NiPt2Cu5 (Pmmm)

This crystal was built from NiAg2Cu5 (Pmmm; itself made from Cu by substitution) by replacing Ag by Pt.

r2SCAN: meta-GGA DFT (VASP), gave the structure
PBEsol: plane-wave DFT (VASP), relaxed for itself
PET-OMat-S: machine-learned potential, relaxed for itself

Computing times, on virtual CPUs of a shared AMD EPYC server
Method | k-points | One run
r2SCAN (VASP) | 15×7×6 | not given
r2SCAN (GPAW) | 15×7×6 | 5 min on 8 CPUs
PBEsol (VASP) | 15×7×6 | not given
r2SCAN-L (VASP) | 15×7×6 | not given
PET-OMat-S | n/a | under 1 s on 1 CPU
One run is the wall time to compute the 8-atom cell from scratch, at fixed geometry with those k-points, plus any analysis of its bands, orbitals and charges, which differs between methods.

The properties listed below are for a state with no moment on Ni. The density of states is a broadened average over interpolated bands, and can be 20% or more from the value at the Fermi level itself.

Formation energy (eV/atom): r2SCAN gives −0.084, PBEsol gives −0.070, PET-OMat-S gives −0.081
Volume per atom (Å³): r2SCAN gives 12.51, PBEsol gives 12.32, PET-OMat-S gives 12.80
Bulk modulus (GPa): PET-OMat-S gives 173
Density of states at E_F (states/eV per atom): r2SCAN gives 0.64, PBEsol gives 0.75

It has no band gap in r2SCAN, and the states at the Fermi level are mainly Ni d, Cu d and Pt d.

At 0 K, PET-OMat-S finds no imaginary vibration in a supercell of 64 atoms.

The crystal is orthorhombic (Pmmm). Its primitive cell in extended XYZ format, in Å:
8
Lattice="2.7088 0 0 0 5.2194 0 0 0 7.0785" pbc="T T T"
Ni 0 0 0
Cu 1.354 1.29 1.752
Cu 0 2.61 3.539
Cu 1.354 1.29 5.326
Cu 1.354 3.929 5.326
Cu 1.354 3.929 1.752
Pt 0 0 3.539
Pt 0 2.61 0